Relaxed structures: GeSi2N4

In GeSi2N4, one N atom in 16 (site 4 of 4) was replaced by C or O. All runs used one cell of 28 atoms, in which the atoms and the lattice relaxed.

C substituting for N (site 4 of 4) in GeSi2N4 (Cc), 1 in 16, spin-polarized, relaxed in PBEsol (Quantum ESPRESSO):
28
Lattice="-6.5623 -0.0507 0.0055 0.0402 4.6647 -4.7051 -0.0324 -4.6605 -4.7009" pbc="T T T"
Ge -4.896 1.673 -7.661
N -4.733 -0.13 -7.322
N -0.229 -1.945 -7.107
C -1.816 0.235 -7.043
N -3.17 -2.362 -6.726
N -6.339 2.325 -6.718
Si -3.317 -0.649 -6.407
Si -0.758 1.195 -5.87
Ge -0.017 -1.684 -5.293
Ge -3.261 2.909 -5.291
N -6.316 0.055 -4.94
N -5.113 -2.682 -4.752
N -3.505 -0.319 -4.656
N -1.771 2.028 -4.733
N -0.15 4.395 -4.737
N -1.494 -2.352 -4.412
N -4.742 2.277 -4.366
Si -1.666 -4.086 -4.146
Si -4.906 0.56 -4.065
Si -5.728 3.469 -3.554
Si -2.455 -1.196 -3.537
Ge -1.649 1.713 -2.941
N -1.421 -0.099 -2.638
N -3.411 -2.114 -2.398
N -5.134 0.248 -2.336
Si -6.554 -0.636 -1.748
Si -4.11 1.128 -1.194
N -3.072 0.053 -0.317

O substituting for N (site 4 of 4) in GeSi2N4 (Cc), 1 in 16, relaxed in PBEsol (Quantum ESPRESSO):
28
Lattice="-6.5468 -0.0176 0.0191 0.0261 4.7033 -4.6932 0.0011 -4.6846 -4.6746" pbc="T T T"
Ge -4.878 1.717 -7.624
N -4.672 -0.098 -7.281
N -0.175 -1.985 -7.086
O -1.822 0.299 -6.998
N -3.101 -2.343 -6.698
N -6.361 2.366 -6.703
Si -3.32 -0.656 -6.349
Si -0.753 1.225 -5.847
Ge 0.007 -1.701 -5.286
Ge -3.259 2.974 -5.277
N -6.312 0.092 -4.943
N -5.063 -2.653 -4.723
N -1.783 2.03 -4.743
N -0.172 4.425 -4.684
N -3.478 -0.275 -4.639
N -1.474 -2.355 -4.366
N -4.738 2.324 -4.356
Si -1.613 -4.066 -4.125
Si -4.903 0.609 -4.041
Si -2.45 -1.188 -3.511
Si -5.711 3.504 -3.519
Ge -1.617 1.71 -2.944
N -1.415 -0.101 -2.615
N -3.409 -2.077 -2.382
N -5.12 0.275 -2.311
Si -6.536 -0.612 -1.714
Si -4.091 1.17 -1.18
N -3.055 0.09 -0.261
